Cubic Cs2OsCl6 from first principles

The starting structure is a calculated one, made by putting other elements into a structure from the Materials Project or the Crystallography Open Database and relaxing it with the learned potential PET-OMat.

Method
r2SCAN: meta-GGA DFT (VASP), gave the structure
PBEsol: plane-wave DFT (VASP), relaxed for itself
PBEsol+SOC: plane-wave DFT (VASP), at the r2SCAN geometry

Computing times, on virtual CPUs of a shared Intel Xeon server
Method | k-points | One run
r2SCAN (VASP) | 6×6×6 | not given
r2SCAN (GPAW) | 6×6×6 | 3.6 min on 8 CPUs
PBEsol (VASP) | 6×6×6 | not given
PBEsol+SOC (VASP) | 6×6×6 | not given
r2SCAN (VASP, second run) | 6×6×6 | not given
TASK (VASP) | 6×6×6 | not given
HSE06 (VASP) | 3×3×3 | not given
One run is the wall time to compute the 9-atom cell from scratch, at fixed geometry with those k-points, plus any analysis of its bands, orbitals and charges, which differs between methods.

Bulk Cs2OsCl6 was computed with parallel spins. At its relaxed geometry under PBEsol, one antiparallel start ends about 30 meV per magnetic atom higher, and no other order was tried. A review of the runs doubts the band gap from HSE06 (VASP), as the run may have ended in a false, metastable or unconverged electronic or spin state.

Structure
data_Cs2OsCl6
_symmetry_space_group_name_H-M 'Fm-3m'
_symmetry_Int_Tables_number 225
_cell_length_a 10.282
_cell_length_b 10.282
_cell_length_c 10.282
_cell_angle_alpha 90
_cell_angle_beta 90
_cell_angle_gamma 90
loop_
_atom_site_label
_atom_site_fract_x
_atom_site_fract_y
_atom_site_fract_z
Cl1 0 0 0.2283
Cs1 0.25 0.25 0.25
Os1 0 0 0

Properties
Formation energy (eV/atom): r2SCAN gives −1.457, PBEsol gives −1.267
Spin moment per atom (μB): r2SCAN gives 0.22, PBEsol gives 0.22, PBEsol+SOC gives 0.16
Volume per atom (Å³): r2SCAN gives 30.19, PBEsol gives 28.95
Bulk modulus (GPa): PBEsol gives 12

It has no band gap in r2SCAN, and the states at the Fermi level are mainly Os d. The machine-learned potential MACE-MPA-0 disagrees on the volume per atom, giving 33.29 Å³.

Stability
At 0 K, PBEsol finds no imaginary vibration at the zone centre.